Relaxed structures: RuPdZnPb

Biaxial strain was applied to RuPdZnPb in the (001) plane. Positive strain is tensile. The atoms and the rest of the lattice relaxed, so that the only stress is the imposed one.

RuPdZnPb (P4mm), -1.6% biaxial strain in the (001) plane, relaxed in PBEsol:
{"group": "P4mm", "cell": {"a": 3.174, "c": 6.294}, "sites": [["Pb", "1a", 0, 0, 0.0119], ["Pd", "1b", 0.5, 0.5, 0.7234], ["Ru", "1b", 0.5, 0.5, 0.2704], ["Zn", "1a", 0, 0, 0.4942]]}

RuPdZnPb (P4mm), -0.8% biaxial strain in the (001) plane, relaxed in PBEsol:
{"group": "P4mm", "cell": {"a": 3.2, "c": 6.224}, "sites": [["Pb", "1a", 0, 0, 0.0119], ["Pd", "1b", 0.5, 0.5, 0.7244], ["Ru", "1b", 0.5, 0.5, 0.2691], ["Zn", "1a", 0, 0, 0.4947]]}

RuPdZnPb (P4mm), +0.8% biaxial strain in the (001) plane, relaxed in PBEsol:
{"group": "P4mm", "cell": {"a": 3.251, "c": 6.116}, "sites": [["Pb", "1a", 0, 0, 0.0116], ["Pd", "1b", 0.5, 0.5, 0.7256], ["Ru", "1b", 0.5, 0.5, 0.2672], ["Zn", "1a", 0, 0, 0.4957]]}

RuPdZnPb (P4mm), +1.6% biaxial strain in the (001) plane, relaxed in PBEsol:
{"group": "P4mm", "cell": {"a": 3.277, "c": 6.068}, "sites": [["Pb", "1a", 0, 0, 0.0115], ["Pd", "1b", 0.5, 0.5, 0.7261], ["Ru", "1b", 0.5, 0.5, 0.2663], ["Zn", "1a", 0, 0, 0.4962]]}

RuPdZnPb (P4mm), +1.6% biaxial strain in the (001) plane, other dimensions held, relaxed in PBEsol:
{"group": "P4mm", "cell": {"a": 3.277, "c": 6.168}, "sites": [["Pb", "1a", 0, 0, 0.0127], ["Pd", "1b", 0.5, 0.5, 0.7246], ["Ru", "1b", 0.5, 0.5, 0.2674], ["Zn", "1a", 0, 0, 0.4952]]}
